Relaxed structures: LaZn2As2

Films of LaZn2As2 were cut with (11-20) or (10-11) faces. Each has the bulk's composition, and bare surfaces. Indices refer to the conventional cell of the ordered crystal (P-3m1). The in-plane lattice was held at the bulk's, and all atoms relaxed.

LaZn2As2 (P-3m1), relaxed in PBEsol:
{"group": "P-3m1", "cell": {"a": 4.26, "c": 6.789}, "sites": [["As", "2d", "1/3", "2/3", 0.7264], ["La", "1a", 0, 0, 0], ["Zn", "2d", "1/3", "2/3", 0.3519]]}

The (11-20) surface of LaZn2As2 (P-3m1), 8.5 Å film, relaxed in r2SCAN:
20
Lattice="6.8963 0 0 0 7.4346 0 0 0 19.3899" pbc="T T F"
As 1.929 1.412 6.396
As 4.967 6.023 6.396
Zn 4.378 1.055 6.647
La 0 3.717 6.626
Zn 2.518 6.379 6.647
La 0 0 8.385
Zn 2.506 2.454 8.579
Zn 4.39 4.981 8.579
As 5.078 2.537 8.712
As 1.818 4.897 8.712
As 1.818 1.18 10.678
As 5.078 6.255 10.678
Zn 4.39 1.264 10.811
Zn 2.506 6.171 10.811
La 0 3.717 11.005
Zn 2.518 2.662 12.743
Zn 4.378 4.773 12.743
La 0 0 12.764
As 4.967 2.306 12.994
As 1.929 5.129 12.994

The (11-20) surface of LaZn2As2 (P-3m1), 8.5 Å film, relaxed in PBEsol:
20
Lattice="6.789 0 0 0 7.3786 0 0 0 19.3899" pbc="T T F"
As 1.852 1.362 6.391
As 4.937 6.017 6.391
La 0 3.689 6.689
Zn 4.277 1.016 6.755
Zn 2.512 6.363 6.755
La 0 0 8.508
Zn 2.393 2.412 8.579
Zn 4.396 4.967 8.579
As 4.963 2.506 8.684
As 1.826 4.873 8.684
As 1.826 1.183 10.706
As 4.963 6.195 10.706
Zn 4.396 1.278 10.811
Zn 2.393 6.101 10.811
La 0 3.689 10.882
Zn 2.512 2.674 12.635
Zn 4.277 4.705 12.635
La 0 0 12.7
As 4.937 2.327 12.999
As 1.852 5.051 12.999

The (10-11) surface of LaZn2As2 (P-3m1), 9.7 Å film, relaxed in r2SCAN:
15
Lattice="4.2924 0 0 -2.1462 7.8344 0 0 0 21.5234" pbc="T T F"
Zn 0 6.358 7.149
As 2.146 7.521 7.199
As 0 3.995 7.516
La 2.146 1.872 7.681
Zn 2.146 4.996 8.54
Zn 0 0.228 9.68
As 2.146 1.286 10.602
La 0 3.572 10.762
As 2.146 5.858 10.922
Zn 0 6.916 11.843
Zn 2.146 2.148 12.983
La 2.146 5.272 13.842
As 0 3.15 14.007
As 0 7.457 14.324
Zn 0 0.786 14.374

The (10-11) surface of LaZn2As2 (P-3m1), 9.7 Å film, relaxed in PBEsol:
15
Lattice="4.26 0 0 -2.13 7.7267 0 0 0 21.5234" pbc="T T F"
As 2.13 7.432 7.206
Zn 0 6.272 7.26
As 0 3.905 7.545
La 2.13 1.822 7.719
Zn 2.13 4.909 8.556
Zn 0 0.247 9.675
As 2.13 1.271 10.618
La 0 3.523 10.762
As 2.13 5.775 10.905
Zn 0 6.799 11.849
Zn 2.13 2.137 12.968
La 2.13 5.225 13.805
As 0 3.141 13.978
Zn 0 0.774 14.263
As 0 7.341 14.317
